Relaxed structures: BaFe2P2I2

In BaFe2P2I2, the spins of the Fe atoms were started parallel, alternating in sign from one plane of Fe to the next, or absent. Indices refer to the conventional cell of the ordered crystal (Immm). The atoms, the lattice and the sizes of the moments relaxed in each state.

BaFe2P2I2 (Immm), spins ferromagnetic, unstable to distortion according to a learned potential, relaxed in PBEsol (VASP):
{"group": "Immm", "cell": {"a": 5.091, "b": 7.093, "c": 9.997}, "sites": [["Ba", "2a", 0, 0, 0], ["Fe", "4f", 0.2458, 0.5, 0], ["I", "4j", 0, 0.5, 0.2256], ["P", "4h", 0, 0.2316, 0.5]]}

BaFe2P2I2 (Immm), spins alternating (001) planes, relaxed in PBEsol (VASP):
{"group": "Immm", "cell": {"a": 5.094, "b": 7.092, "c": 9.994}, "sites": [["Ba", "2a", 0, 0, 0], ["Fe", "4f", 0.2452, 0.5, 0], ["I", "4j", 0, 0.5, 0.2257], ["P", "4h", 0, 0.2311, 0.5]]}

BaFe2P2I2 (Immm), spins alternating (100) planes, relaxed in PBEsol (VASP):
{"group": "Immm", "cell": {"a": 5.418, "b": 6.697, "c": 10.519}, "sites": [["Ba", "2a", 0, 0, 0], ["Fe", "4f", 0.2411, 0, 0.5], ["I", "4j", 0, 0.5, 0.2034], ["P", "4h", 0, 0.2467, 0.5]]}

BaFe2P2I2 (Immm), spins alternating (110) planes, relaxed in PBEsol (VASP):
{"group": "Immm", "cell": {"a": 5.4, "b": 6.742, "c": 10.345}, "sites": [["Ba", "2a", 0, 0, 0], ["Fe", "4f", 0.2414, 0, 0.5], ["I", "4j", 0, 0.5, 0.2071], ["P", "4h", 0, 0.2463, 0.5]]}

BaFe2P2I2 (Immm), no spin, relaxed in PBEsol (VASP):
{"group": "Immm", "cell": {"a": 5.265, "b": 6.798, "c": 10.036}, "sites": [["Ba", "2a", 0, 0, 0], ["Fe", "4f", 0.2491, 0.5, 0], ["I", "4j", 0, 0.5, 0.2112], ["P", "4h", 0, 0.2363, 0.5]]}
